Crystal record: Zr3CN2 (I4/mmm)

The starting structure is that of ZrN (Fm-3m), with 1/3 of the N replaced by C in one ordered arrangement.

How was it computed?
Structure relaxed by PBE in the program VASP. Relaxed separately: the machine-learned potential PET-OMat-S.

Computing times, on virtual CPUs of a shared server
Method | k-points | One run
PBE (VASP) | 12×12×12 | 5.9 min on 1 CPU
PET-OMat-S | n/a | under 1 s on 1 CPU
One run is the wall time to compute the 6-atom cell from scratch, at fixed geometry with those k-points, plus any analysis of its bands, orbitals and charges, which differs between methods.

The density of states is a broadened average over interpolated bands, and can be 20% or more from the value at the Fermi level itself. The formation energy's elemental references include diamond-cubic C.

What does the calculation predict?
Property | PBE | PET-OMat-S
Formation energy (eV/atom) | −1.519 | −1.554
Volume per atom (Å³) | 12.46 | 12.45
Bulk modulus (GPa) | 240 | 232
Density of states at E_F (states/eV per atom) | 0.28 | n/a
Shear modulus (GPa) | 164 | 150
Highest phonon at Γ (cm⁻¹) | 538 | 541

It has no band gap in PBE, and the states at the Fermi level are mainly Zr d.

What is known of its stability?
At 0 K, PBE finds no imaginary vibration at the zone centre.

Where are the atoms?
The crystal is tetragonal, I4/mmm (No. 139), with a = 3.273 Å, c = 13.956 Å. Its sites are C 2b (0, 0, 1/2); N 4e (0, 0, 0.1685); Zr 4e (0, 0, 0.3357), 2a (0, 0, 0).